Relaxed structures: InGaAlN3

Biaxial strain was applied to InGaAlN3 in the (0001) plane. Positive strain is tensile. Indices refer to the conventional cell of the ordered crystal (P3m1). The atoms and the rest of the lattice relaxed, so that the only stress is the imposed one.

InGaAlN3 (P3m1), relaxed in PBEsol (Quantum ESPRESSO):
{"group": "P3m1", "cell": {"a": 3.259, "c": 8.062}, "sites": [["Al", "1a", 0, 0, 0.6766], ["Ga", "1b", "1/3", "2/3", 0.99], ["In", "1c", "2/3", "1/3", 0.3377], ["N", "1a", 0, 0, 0.9106], ["N", "1b", "1/3", "2/3", 0.2278], ["N", "1c", "2/3", "1/3", 0.6072]]}

InGaAlN3 (P3m1), relaxed in PBE (GPAW):
{"group": "P3m1", "cell": {"a": 3.304, "c": 8.168}, "sites": [["Al", "1a", 0, 0, 0.676], ["Ga", "1b", "1/3", "2/3", 0.9897], ["In", "1c", "2/3", "1/3", 0.3381], ["N", "1a", 0, 0, 0.9083], ["N", "1b", "1/3", "2/3", 0.2304], ["N", "1c", "2/3", "1/3", 0.6076]]}

InGaAlN3 (P3m1), relaxed in LAK (VASP):
{"group": "P3m1", "cell": {"a": 3.294, "c": 8.151}, "sites": [["Al", "1a", 0, 0, 0.6779], ["Ga", "1b", "1/3", "2/3", 0.9899], ["In", "1c", "2/3", "1/3", 0.3374], ["N", "1a", 0, 0, 0.9092], ["N", "1b", "1/3", "2/3", 0.2272], ["N", "1c", "2/3", "1/3", 0.6084]]}

InGaAlN3 (P3m1), -0.8% biaxial strain in the (0001) plane, relaxed in PBEsol (Quantum ESPRESSO):
{"group": "P3m1", "cell": {"a": 3.233, "c": 8.093}, "sites": [["Al", "1a", 0, 0, 0.6771], ["Ga", "1b", "1/3", "2/3", 0.9903], ["In", "1c", "2/3", "1/3", 0.3388], ["N", "1a", 0, 0, 0.9099], ["N", "1b", "1/3", "2/3", 0.227], ["N", "1c", "2/3", "1/3", 0.6069]]}

InGaAlN3 (P3m1), -0.8% biaxial strain in the (0001) plane, relaxed in PBE (GPAW):
{"group": "P3m1", "cell": {"a": 3.278, "c": 8.2}, "sites": [["Al", "1a", 0, 0, 0.6763], ["Ga", "1b", "1/3", "2/3", 0.9901], ["In", "1c", "2/3", "1/3", 0.3392], ["N", "1a", 0, 0, 0.9076], ["N", "1b", "1/3", "2/3", 0.2296], ["N", "1c", "2/3", "1/3", 0.6072]]}

InGaAlN3 (P3m1), -0.8% biaxial strain in the (0001) plane, relaxed in LAK (VASP):
{"group": "P3m1", "cell": {"a": 3.268, "c": 8.18}, "sites": [["Al", "1a", 0, 0, 0.6783], ["Ga", "1b", "1/3", "2/3", 0.9903], ["In", "1c", "2/3", "1/3", 0.3383], ["N", "1a", 0, 0, 0.9086], ["N", "1b", "1/3", "2/3", 0.2264], ["N", "1c", "2/3", "1/3", 0.6081]]}

InGaAlN3 (P3m1), -1.6% biaxial strain in the (0001) plane, relaxed in PBEsol (Quantum ESPRESSO):
{"group": "P3m1", "cell": {"a": 3.207, "c": 8.125}, "sites": [["Al", "1a", 0, 0, 0.6775], ["Ga", "1b", "1/3", "2/3", 0.9907], ["In", "1c", "2/3", "1/3", 0.3399], ["N", "1a", 0, 0, 0.9092], ["N", "1b", "1/3", "2/3", 0.2261], ["N", "1c", "2/3", "1/3", 0.6065]]}

InGaAlN3 (P3m1), -1.6% biaxial strain in the (0001) plane, relaxed in PBE (GPAW):
{"group": "P3m1", "cell": {"a": 3.251, "c": 8.233}, "sites": [["Al", "1a", 0, 0, 0.6767], ["Ga", "1b", "1/3", "2/3", 0.9906], ["In", "1c", "2/3", "1/3", 0.3403], ["N", "1a", 0, 0, 0.9068], ["N", "1b", "1/3", "2/3", 0.2288], ["N", "1c", "2/3", "1/3", 0.6068]]}

InGaAlN3 (P3m1), -1.6% biaxial strain in the (0001) plane, relaxed in LAK (VASP):
{"group": "P3m1", "cell": {"a": 3.242, "c": 8.206}, "sites": [["Al", "1a", 0, 0, 0.6787], ["Ga", "1b", "1/3", "2/3", 0.9905], ["In", "1c", "2/3", "1/3", 0.3393], ["N", "1a", 0, 0, 0.9081], ["N", "1b", "1/3", "2/3", 0.2256], ["N", "1c", "2/3", "1/3", 0.608]]}

InGaAlN3 (P3m1), -2.4% biaxial strain in the (0001) plane, relaxed in PBEsol (Quantum ESPRESSO):
{"group": "P3m1", "cell": {"a": 3.181, "c": 8.158}, "sites": [["Al", "1a", 0, 0, 0.678], ["Ga", "1b", "1/3", "2/3", 0.9912], ["In", "1c", "2/3", "1/3", 0.341], ["N", "1a", 0, 0, 0.9085], ["N", "1b", "1/3", "2/3", 0.2252], ["N", "1c", "2/3", "1/3", 0.606]]}

InGaAlN3 (P3m1), -2.4% biaxial strain in the (0001) plane, relaxed in PBE (GPAW):
{"group": "P3m1", "cell": {"a": 3.225, "c": 8.266}, "sites": [["Al", "1a", 0, 0, 0.6771], ["Ga", "1b", "1/3", "2/3", 0.991], ["In", "1c", "2/3", "1/3", 0.3414], ["N", "1a", 0, 0, 0.906], ["N", "1b", "1/3", "2/3", 0.228], ["N", "1c", "2/3", "1/3", 0.6064]]}

InGaAlN3 (P3m1), -2.4% biaxial strain in the (0001) plane, relaxed in LAK (VASP):
{"group": "P3m1", "cell": {"a": 3.215, "c": 8.234}, "sites": [["Al", "1a", 0, 0, 0.6791], ["Ga", "1b", "1/3", "2/3", 0.9907], ["In", "1c", "2/3", "1/3", 0.3403], ["N", "1a", 0, 0, 0.9074], ["N", "1b", "1/3", "2/3", 0.2247], ["N", "1c", "2/3", "1/3", 0.6078]]}

InGaAlN3 (P3m1), -2.4% biaxial strain in the (0001) plane, other dimensions held, relaxed in PBEsol (Quantum ESPRESSO):
{"group": "P3m1", "cell": {"a": 3.181, "c": 8.061}, "sites": [["Al", "1a", 0, 0, 0.6774], ["Ga", "1b", "1/3", "2/3", 0.9905], ["In", "1c", "2/3", "1/3", 0.3406], ["N", "1a", 0, 0, 0.9091], ["N", "1b", "1/3", "2/3", 0.2257], ["N", "1c", "2/3", "1/3", 0.6066]]}

InGaAlN3 (P3m1), -2.4% biaxial strain in the (0001) plane, other dimensions held, relaxed in PBE (GPAW):
{"group": "P3m1", "cell": {"a": 3.225, "c": 8.168}, "sites": [["Al", "1a", 0, 0, 0.6765], ["Ga", "1b", "1/3", "2/3", 0.9904], ["In", "1c", "2/3", "1/3", 0.341], ["N", "1a", 0, 0, 0.9065], ["N", "1b", "1/3", "2/3", 0.2286], ["N", "1c", "2/3", "1/3", 0.6069]]}

InGaAlN3 (P3m1), -2.4% biaxial strain in the (0001) plane, other dimensions held, relaxed in LAK (VASP):
{"group": "P3m1", "cell": {"a": 3.215, "c": 8.151}, "sites": [["Al", "1a", 0, 0, 0.6786], ["Ga", "1b", "1/3", "2/3", 0.9902], ["In", "1c", "2/3", "1/3", 0.3402], ["N", "1a", 0, 0, 0.9078], ["N", "1b", "1/3", "2/3", 0.2252], ["N", "1c", "2/3", "1/3", 0.6082]]}
